Relaxed structures: Ti6O

In Ti6O, one O atom in 6 was replaced by C or Se. All runs used one cell of 42 atoms, in which the atoms and the lattice relaxed.

Ti6O (P-31c), relaxed in r2SCAN+D3(BJ):
{"group": "P-31c", "cell": {"a": 5.069, "c": 9.389}, "sites": [["O", "2c", "1/3", "2/3", 0.25], ["Ti", "12i", 0.0042, 0.3361, 0.1191]]}

Ti6O (P-31c), relaxed in HSE06:
{"group": "P-31c", "cell": {"a": 5.082, "c": 9.413}, "sites": [["O", "2d", "1/3", "2/3", 0.75], ["Ti", "12i", 0.0059, 0.337, 0.6181]]}

Ti6O (P-31c), relaxed in HSE03:
{"group": "P-31c", "cell": {"a": 5.085, "c": 9.419}, "sites": [["O", "2d", "1/3", "2/3", 0.75], ["Ti", "12i", 0.0058, 0.337, 0.6184]]}

C substituting for O in Ti6O (P-31c), 1 in 6, relaxed in r2SCAN:
{"group": "R32", "cell": {"a": 8.849, "c": 28.449}, "sites": [["C", "3b", 0, 0, 0.5], ["O", "6c", 0, 0, 0.1667], ["O", "9d", 0, 0.3331, 0], ["Ti", "18f", 0.1082, 0.5526, 0.3771], ["Ti", "18f", 0.1085, 0.8893, 0.5441], ["Ti", "18f", 0.109, 0.8897, 0.8769], ["Ti", "18f", 0.1091, 0.89, 0.2107], ["Ti", "18f", 0.1092, 0.5526, 0.0434], ["Ti", "18f", 0.1097, 0.5533, 0.7101]]}

C substituting for O in Ti6O (P-31c), 1 in 6, relaxed in PBEsol:
{"group": "R32", "cell": {"a": 8.763, "c": 28.19}, "sites": [["C", "3b", 0, 0, 0.5], ["O", "6c", 0, 0, 0.1667], ["O", "9d", 0, 0.3331, 0], ["Ti", "18f", 0.1086, 0.5531, 0.3769], ["Ti", "18f", 0.1091, 0.8891, 0.544], ["Ti", "18f", 0.1093, 0.8895, 0.8767], ["Ti", "18f", 0.1095, 0.8899, 0.2105], ["Ti", "18f", 0.1097, 0.5533, 0.0431], ["Ti", "18f", 0.1101, 0.5539, 0.7099]]}

C substituting for O in Ti6O (P-31c), 1 in 6, relaxed in r2SCAN+D3(BJ):
{"group": "R32", "cell": {"a": 8.789, "c": 28.268}, "sites": [["C", "3a", 0, 0, 0], ["O", "6c", 0, 0, 0.3333], ["O", "9e", 0, 0.3331, 0.5], ["Ti", "18f", 0.1085, 0.5531, 0.8771], ["Ti", "18f", 0.1089, 0.889, 0.0442], ["Ti", "18f", 0.1092, 0.8895, 0.3769], ["Ti", "18f", 0.1095, 0.8898, 0.7106], ["Ti", "18f", 0.1095, 0.5531, 0.5433], ["Ti", "18f", 0.11, 0.5538, 0.2101]]}

C substituting for O in Ti6O (P-31c), 1 in 6, relaxed in HSE06:
{"group": "R32", "cell": {"a": 8.812, "c": 28.346}, "sites": [["C", "3b", 0, 0, 0.5], ["O", "6c", 0, 0, 0.1667], ["O", "9d", 0, 0.3331, 0], ["Ti", "18f", 0.1077, 0.8892, 0.5444], ["Ti", "18f", 0.1078, 0.5524, 0.3774], ["Ti", "18f", 0.1084, 0.8894, 0.8773], ["Ti", "18f", 0.1087, 0.8898, 0.2111], ["Ti", "18f", 0.1087, 0.5521, 0.0438], ["Ti", "18f", 0.1089, 0.5528, 0.7106]]}

C substituting for O in Ti6O (P-31c), 1 in 6, relaxed in HSE03:
{"group": "R32", "cell": {"a": 8.817, "c": 28.361}, "sites": [["C", "3a", 0, 0, 0], ["O", "6c", 0, 0, 0.3333], ["O", "9e", 0, 0.3331, 0.5], ["Ti", "18f", 0.1079, 0.5524, 0.8773], ["Ti", "18f", 0.1079, 0.8893, 0.0443], ["Ti", "18f", 0.1085, 0.8895, 0.3772], ["Ti", "18f", 0.1088, 0.8899, 0.711], ["Ti", "18f", 0.1088, 0.5522, 0.5437], ["Ti", "18f", 0.1091, 0.5529, 0.2105]]}

Se substituting for O in Ti6O (P-31c), 1 in 6, relaxed in r2SCAN:
{"group": "R32", "cell": {"a": 8.888, "c": 28.921}, "sites": [["O", "6c", 0, 0, 0.166], ["O", "9d", 0, 0.335, 0], ["Se", "3b", 0, 0, 0.5], ["Ti", "18f", 0.0903, 0.5449, 0.218], ["Ti", "18f", 0.1059, 0.5517, 0.0424], ["Ti", "18f", 0.1071, 0.8888, 0.2092], ["Ti", "18f", 0.1077, 0.219, 0.0407], ["Ti", "18f", 0.1078, 0.5506, 0.3785], ["Ti", "18f", 0.1079, 0.892, 0.8777]]}

Se substituting for O in Ti6O (P-31c), 1 in 6, relaxed in PBEsol:
{"group": "R32", "cell": {"a": 8.796, "c": 28.695}, "sites": [["O", "6c", 0, 0, 0.3341], ["O", "9e", 0, 0.3348, 0.5], ["Se", "3a", 0, 0, 0], ["Ti", "18f", 0.0892, 0.5436, 0.718], ["Ti", "18f", 0.1063, 0.5526, 0.5422], ["Ti", "18f", 0.1074, 0.8884, 0.7089], ["Ti", "18f", 0.1079, 0.2187, 0.5407], ["Ti", "18f", 0.1081, 0.8916, 0.3776], ["Ti", "18f", 0.1085, 0.5509, 0.8784]]}

Se substituting for O in Ti6O (P-31c), 1 in 6, relaxed in r2SCAN+D3(BJ):
{"group": "R32", "cell": {"a": 8.827, "c": 28.73}, "sites": [["O", "6c", 0, 0, 0.166], ["O", "9d", 0, 0.3352, 0], ["Se", "3b", 0, 0, 0.5], ["Ti", "18f", 0.0899, 0.5445, 0.218], ["Ti", "18f", 0.1062, 0.5524, 0.0424], ["Ti", "18f", 0.1075, 0.8884, 0.2091], ["Ti", "18f", 0.108, 0.2188, 0.0407], ["Ti", "18f", 0.1082, 0.8917, 0.8777], ["Ti", "18f", 0.1083, 0.551, 0.3785]]}

Se substituting for O in Ti6O (P-31c), 1 in 6, relaxed in HSE06:
{"group": "R32", "cell": {"a": 8.854, "c": 28.795}, "sites": [["O", "6c", 0, 0, 0.166], ["O", "9d", 0, 0.3354, 0], ["Se", "3b", 0, 0, 0.5], ["Ti", "18f", 0.0912, 0.5459, 0.218], ["Ti", "18f", 0.1051, 0.551, 0.043], ["Ti", "18f", 0.1065, 0.8891, 0.2095], ["Ti", "18f", 0.1072, 0.5506, 0.3787], ["Ti", "18f", 0.1073, 0.8918, 0.878], ["Ti", "18f", 0.1074, 0.219, 0.041]]}

Se substituting for O in Ti6O (P-31c), 1 in 6, relaxed in HSE03:
{"group": "R32", "cell": {"a": 8.859, "c": 28.813}, "sites": [["O", "6c", 0, 0, 0.166], ["O", "9d", 0, 0.3353, 0], ["Se", "3b", 0, 0, 0.5], ["Ti", "18f", 0.0911, 0.5456, 0.2179], ["Ti", "18f", 0.1052, 0.5512, 0.0428], ["Ti", "18f", 0.1066, 0.889, 0.2095], ["Ti", "18f", 0.1074, 0.8918, 0.8779], ["Ti", "18f", 0.1074, 0.5506, 0.3787], ["Ti", "18f", 0.1076, 0.2192, 0.0409]]}
